Trigonal Pb2I3Br from first principles

Pb2I3Br was modelled from Ba2H3Br (P-3m1) by replacing H by I, then replacing Ba by Pb.

How was it computed?
The geometry is from HSE06 (VASP, 520 eV cutoff) under symmetry constraints. Values from r2SCAN (VASP) and the machine-learned potential PET-MAD-S 1.6 follow a separate relaxation.

Computing times, on virtual CPUs of a shared AMD EPYC server
Method | k-points | One run
HSE06 (VASP) | 3×3×2 | 5.5 min on 2 CPUs
r2SCAN (VASP) | 5×5×3 | 2.3 min on 1 CPU
r2SCAN-L (VASP) | 5×5×3 | 3.1 min on 1 CPU
MN12-SX (VASP) | 3×3×2 | 4.4 min on 4 CPUs
PET-MAD-S 1.6 | n/a | under 1 s on 1 CPU
One run is the wall time to compute the 6-atom cell from scratch, at fixed geometry with those k-points, plus any analysis of its bands, orbitals and charges, which differs between methods. Semilocal runs correct the energies, forces and stresses of HSE06 (VASP) for a coarse k-mesh, and a single run's time leaves them out.

A machine-learned potential finds that this structure, once disturbed, distorts and gains at least 234 meV per atom. Spin-orbit coupling is left out of the properties listed below, though the crystal holds I and Pb. The formation energy's elemental references include the Br2 molecule and the I2 molecule. The HSE06 k-mesh is coarse, which can put its gap about 0.05 eV off.

Where are the atoms?
data_Pb2I3Br
_symmetry_space_group_name_H-M 'P-3m1'
_symmetry_Int_Tables_number 164
_cell_length_a 5.644
_cell_length_b 5.644
_cell_length_c 7.991
_cell_angle_alpha 90
_cell_angle_beta 90
_cell_angle_gamma 120
loop_
_atom_site_label
_atom_site_fract_x
_atom_site_fract_y
_atom_site_fract_z
I1 0 0 0
I2 0.6667 0.3333 0.3089
Br1 0 0 0.5
Pb1 0.3333 0.6667 0.2966

What is known of its stability?
At 0 K, PBEsol in the program VASP finds it unstable against strain.

What does the calculation predict?
Property | HSE06 | r2SCAN | PET-MAD-S 1.6
Band gap (eV) | 2.25 | 1.77 | n/a
Formation energy (eV/atom) | −0.610 | −0.746 | −0.737
Volume per atom (Å³) | 36.75 | 36.73 | 36.66
Harmonic-mean electron mass (m_e) | 0.556 | 0.576 | n/a
Harmonic-mean hole mass (m_e) | 0.69 | 0.86 | n/a

In HSE06 the gap is indirect. LDA in the program GPAW disagrees on the volume per atom, giving 32.44 Å³. Local-orbital optB88-vdW in the program SIESTA disagrees on the band gap, giving 1.13 eV.